Relaxed structures: VSnS3Se

In VSnS3Se, a fraction x of the V atoms was replaced by Nb. Every composition used one cell of 12 atoms with 2 of these sites, and the atoms and the lattice relaxed.

VSnS3Se (Ima2), spin-polarized, relaxed in r2SCAN:
{"group": "Ima2", "cell": {"a": 7.668, "b": 10.371, "c": 6.728}, "sites": [["S", "4b", 0.25, 0.015, 0.0112], ["S", "8c", 0.0278, 0.2486, 0.7563], ["Se", "4b", 0.25, 0.006, 0.4767], ["Sn", "4a", 0, 0, 0.7553], ["V", "4b", 0.25, 0.2469, 0.9942]]}

NbVSn2S6Se2 (Cm), spin-polarized, relaxed in PBEsol:
{"group": "Cm", "cell": {"a": 12.421, "b": 7.613, "c": 6.763, "beta": 122.21}, "sites": [["Nb", "2a", 0.4973, 0, 0.7354], ["S", "2a", 0.2259, 0.5, 0.4883], ["S", "2a", 0.2659, 0, 0.537], ["S", "4b", 0.002, 0.2733, 0.0196], ["S", "4b", 0.4982, 0.2305, 0.4996], ["Se", "2a", 0.2445, 0.5, 0.9606], ["Se", "2a", 0.265, 0, 0.9897], ["Sn", "4b", 0.2486, 0.2502, 0.2531], ["V", "2a", 0.0037, 0.5, 0.2445]]}

NbSnS3Se (Ima2), relaxed in PBEsol:
{"group": "Ima2", "cell": {"a": 7.545, "b": 10.747, "c": 6.946}, "sites": [["Nb", "4b", 0.25, 0.2476, 0.9879], ["S", "4b", 0.25, 0.0218, 0.0163], ["S", "8c", 0.0151, 0.2448, 0.759], ["Se", "4b", 0.25, 0.0118, 0.4724], ["Sn", "4a", 0, 0, 0.7555]]}
